TbFe4P12 (Im-3)

The starting structure is Materials Project mp-21041.

Method
VASP relaxed the atoms and the lattice in PBE, with PBE PAW potentials (P, Fe_pv, Tb_3), a 520 eV cutoff, Gaussian smearing of 0.1 eV and 5×5×5 k-points along the computed cell's own vectors. The spins are collinear and spin–orbit coupling is left out, so no moment has an orbital part. An atom's moment is the part within a sphere round it, so the atoms' moments needn't add up to the cell's.

Computing times, on virtual CPUs of a shared Intel Xeon server
Method | k-points | Work | Runs | Total CPU time
PBE (VASP) | 5×5×5 | 1 cell of 17 atoms, relaxed | 4 | 46 min
A total includes any relaxation, mostly from another method's geometry, and further runs for band edges, spin states, other properties or references, whose cells and meshes can differ.

The 4f electrons of Tb are frozen in the core, as in Tb³⁺, so no computed moment includes theirs. By Hund's rules the free ion has 9 μB, from spin and orbit together, and a crystal's field can lower that. The PBE formation energy is against the pure elements, each relaxed by the same method, and has no fitted corrections. In a test on known compounds, such values lay typically 0.05 eV per atom from measured enthalpies, and over 0.18 in one case of ten. It doesn't show whether the crystal is stable against other compounds.

Structure
The crystal is cubic, Im-3 (No. 204), with a = 7.782 Å. These and the sites are of the conventional cell, and the computed one has 17 atoms.

Element | Site | Position | Spin moment in PBE, without the 4f electrons of Tb (μB)
P | 24g | 0, 0.3520, 0.1506 | 0.00
Fe | 8c | 1/4, 1/4, 1/4 | 0.00
Tb | 2a | 0, 0, 0 | 0.00

Results
Property | Method and value
Net spin moment of the 17-atom cell, without the 4f electrons of Tb | PBE gives 0.00 μB
Formation energy | PBE gives −0.617 eV/atom
Volume | PBE gives 13.86 Å³ per atom

In PBE the state given has no atom with a moment of 0.1 μB or more, and no gap or one of under 0.1 eV. Its spins started with sizes of 3 μB on Fe. The crystal was first relaxed from a start with parallel spins, and two other patterns of signs were then tried at that geometry. Both ended with much the same moments as the first. An order that wasn't tried may lie lower. The relaxation kept the symmetry of the atoms and their starting spins. Any distortions of under 0.02 Å were then averaged out.

Experiment
The measured lattice constant a is 7.7926 Å (Kihou et al., 2004), while PBE gives 7.782 Å.